Relaxed structures: Ca3BN3

In Ca3BN3, every Ca atom was replaced by Mg, Sr or Ba. Each began in the structure of Ca3BN3, and the atoms and the lattice relaxed within its symmetry.

Ca3BN3 (P4/mmm), relaxed in r2SCAN (our DFT code):
{"group": "P4/mmm", "cell": {"a": 3.548, "c": 8.107}, "sites": [["B", "1b", 0, 0, 0.5], ["Ca", "1a", 0, 0, 0], ["Ca", "2h", 0.5, 0.5, 0.2771], ["N", "1c", 0.5, 0.5, 0], ["N", "2g", 0, 0, 0.334]]}

Ca3BN3 (P4/mmm), relaxed in WC (Quantum ESPRESSO):
{"group": "P4/mmm", "cell": {"a": 3.523, "c": 8.071}, "sites": [["B", "1b", 0, 0, 0.5], ["Ca", "1a", 0, 0, 0], ["Ca", "2h", 0.5, 0.5, 0.2773], ["N", "1c", 0.5, 0.5, 0], ["N", "2g", 0, 0, 0.3325]]}

Ca3BN3 (P4/mmm), relaxed in r2SCAN+SOC (our DFT code):
{"group": "P4/mmm", "cell": {"a": 3.548, "c": 8.107}, "sites": [["B", "1b", 0, 0, 0.5], ["Ca", "1a", 0, 0, 0], ["Ca", "2h", 0.5, 0.5, 0.2771], ["N", "1c", 0.5, 0.5, 0], ["N", "2g", 0, 0, 0.334]]}

Ca3BN3 (P4/mmm), relaxed in r2SCAN0 (our DFT code):
{"group": "P4/mmm", "cell": {"a": 3.535, "c": 8.138}, "sites": [["B", "1b", 0, 0, 0.5], ["Ca", "1a", 0, 0, 0], ["Ca", "2h", 0.5, 0.5, 0.2759], ["N", "1c", 0.5, 0.5, 0], ["N", "2g", 0, 0, 0.3357]]}

Ca3BN3 (P4/mmm), relaxed in HSE06 (VASP):
{"group": "P4/mmm", "cell": {"a": 3.547, "c": 8.18}, "sites": [["B", "1b", 0, 0, 0.5], ["Ca", "1a", 0, 0, 0], ["Ca", "2h", 0.5, 0.5, 0.2756], ["N", "1c", 0.5, 0.5, 0], ["N", "2g", 0, 0, 0.3359]]}

Sr3BN3 (P4/mmm), relaxed in PBEsol (our DFT code):
{"group": "P4/mmm", "cell": {"a": 3.79, "c": 8.337}, "sites": [["B", "1b", 0, 0, 0.5], ["N", "1c", 0.5, 0.5, 0], ["N", "2g", 0, 0, 0.3374], ["Sr", "1a", 0, 0, 0], ["Sr", "2h", 0.5, 0.5, 0.286]]}

Sr3BN3 (P4/mmm), relaxed in WC (Quantum ESPRESSO):
{"group": "P4/mmm", "cell": {"a": 3.791, "c": 8.344}, "sites": [["B", "1b", 0, 0, 0.5], ["N", "1c", 0.5, 0.5, 0], ["N", "2g", 0, 0, 0.3375], ["Sr", "1a", 0, 0, 0], ["Sr", "2h", 0.5, 0.5, 0.2861]]}

Sr3BN3 (P4/mmm), relaxed in r2SCAN+SOC (our DFT code):
{"group": "P4/mmm", "cell": {"a": 3.824, "c": 8.396}, "sites": [["B", "1b", 0, 0, 0.5], ["N", "1c", 0.5, 0.5, 0], ["N", "2g", 0, 0, 0.3393], ["Sr", "1a", 0, 0, 0], ["Sr", "2h", 0.5, 0.5, 0.2858]]}

Sr3BN3 (P4/mmm), relaxed in r2SCAN0 (our DFT code):
{"group": "P4/mmm", "cell": {"a": 3.809, "c": 8.4}, "sites": [["B", "1b", 0, 0, 0.5], ["N", "1c", 0.5, 0.5, 0], ["N", "2g", 0, 0, 0.3404], ["Sr", "1a", 0, 0, 0], ["Sr", "2h", 0.5, 0.5, 0.2846]]}

Sr3BN3 (P4/mmm), relaxed in HSE06 (VASP):
{"group": "P4/mmm", "cell": {"a": 3.821, "c": 8.441}, "sites": [["B", "1b", 0, 0, 0.5], ["N", "1c", 0.5, 0.5, 0], ["N", "2g", 0, 0, 0.3405], ["Sr", "1a", 0, 0, 0], ["Sr", "2h", 0.5, 0.5, 0.2843]]}

Ba3BN3 (P4/mmm), relaxed in PBEsol (our DFT code):
{"group": "P4/mmm", "cell": {"a": 4.072, "c": 8.616}, "sites": [["B", "1b", 0, 0, 0.5], ["Ba", "1a", 0, 0, 0], ["Ba", "2h", 0.5, 0.5, 0.2903], ["N", "1c", 0.5, 0.5, 0], ["N", "2g", 0, 0, 0.3422]]}

Ba3BN3 (P4/mmm), relaxed in WC (Quantum ESPRESSO):
{"group": "P4/mmm", "cell": {"a": 4.083, "c": 8.656}, "sites": [["B", "1b", 0, 0, 0.5], ["Ba", "1a", 0, 0, 0], ["Ba", "2h", 0.5, 0.5, 0.2911], ["N", "1c", 0.5, 0.5, 0], ["N", "2g", 0, 0, 0.3429]]}

Ba3BN3 (P4/mmm), relaxed in r2SCAN+SOC (our DFT code):
{"group": "P4/mmm", "cell": {"a": 4.126, "c": 8.674}, "sites": [["B", "1b", 0, 0, 0.5], ["Ba", "1a", 0, 0, 0], ["Ba", "2h", 0.5, 0.5, 0.2899], ["N", "1c", 0.5, 0.5, 0], ["N", "2g", 0, 0, 0.344]]}

Ba3BN3 (P4/mmm), relaxed in r2SCAN0 (our DFT code):
{"group": "P4/mmm", "cell": {"a": 4.115, "c": 8.646}, "sites": [["B", "1b", 0, 0, 0.5], ["Ba", "1a", 0, 0, 0], ["Ba", "2h", 0.5, 0.5, 0.2892], ["N", "1c", 0.5, 0.5, 0], ["N", "2g", 0, 0, 0.3445]]}

Ba3BN3 (P4/mmm), relaxed in HSE06 (VASP):
{"group": "P4/mmm", "cell": {"a": 4.117, "c": 8.664}, "sites": [["B", "1b", 0, 0, 0.5], ["Ba", "1a", 0, 0, 0], ["Ba", "2h", 0.5, 0.5, 0.2888], ["N", "1c", 0.5, 0.5, 0], ["N", "2g", 0, 0, 0.3442]]}

Sr3BN3 (P4/mmm), held on the lattice of Ca3BN3, relaxed in r2SCAN (our DFT code):
{"group": "P4/mmm", "cell": {"a": 3.547, "c": 8.108}, "sites": [["B", "1b", 0, 0, 0.5], ["N", "1c", 0.5, 0.5, 0], ["N", "2g", 0, 0, 0.3363], ["Sr", "1a", 0, 0, 0], ["Sr", "2h", 0.5, 0.5, 0.2882]]}

Sr3BN3 (P4/mmm), held on the lattice of Ca3BN3, relaxed in PBEsol (our DFT code):
{"group": "P4/mmm", "cell": {"a": 3.521, "c": 8.06}, "sites": [["B", "1b", 0, 0, 0.5], ["N", "1c", 0.5, 0.5, 0], ["N", "2g", 0, 0, 0.3344], ["Sr", "1a", 0, 0, 0], ["Sr", "2h", 0.5, 0.5, 0.2886]]}

Sr3BN3 (P4/mmm), held on the lattice of Ca3BN3, relaxed in WC (Quantum ESPRESSO):
{"group": "P4/mmm", "cell": {"a": 3.523, "c": 8.073}, "sites": [["B", "1b", 0, 0, 0.5], ["N", "1c", 0.5, 0.5, 0], ["N", "2g", 0, 0, 0.3346], ["Sr", "1a", 0, 0, 0], ["Sr", "2h", 0.5, 0.5, 0.2887]]}

Sr3BN3 (P4/mmm), held on the lattice of Ca3BN3, relaxed in r2SCAN+SOC (our DFT code):
{"group": "P4/mmm", "cell": {"a": 3.548, "c": 8.107}, "sites": [["B", "1b", 0, 0, 0.5], ["N", "1c", 0.5, 0.5, 0], ["N", "2g", 0, 0, 0.3362], ["Sr", "1a", 0, 0, 0], ["Sr", "2h", 0.5, 0.5, 0.2882]]}

Sr3BN3 (P4/mmm), held on the lattice of Ca3BN3, relaxed in r2SCAN0 (our DFT code):
{"group": "P4/mmm", "cell": {"a": 3.535, "c": 8.139}, "sites": [["B", "1b", 0, 0, 0.5], ["N", "1c", 0.5, 0.5, 0], ["N", "2g", 0, 0, 0.3379], ["Sr", "1a", 0, 0, 0], ["Sr", "2h", 0.5, 0.5, 0.2865]]}

Sr3BN3 (P4/mmm), held on the lattice of Ca3BN3, relaxed in HSE06 (VASP):
{"group": "P4/mmm", "cell": {"a": 3.547, "c": 8.18}, "sites": [["B", "1b", 0, 0, 0.5], ["N", "1c", 0.5, 0.5, 0], ["N", "2g", 0, 0, 0.3379], ["Sr", "1a", 0, 0, 0], ["Sr", "2h", 0.5, 0.5, 0.2865]]}
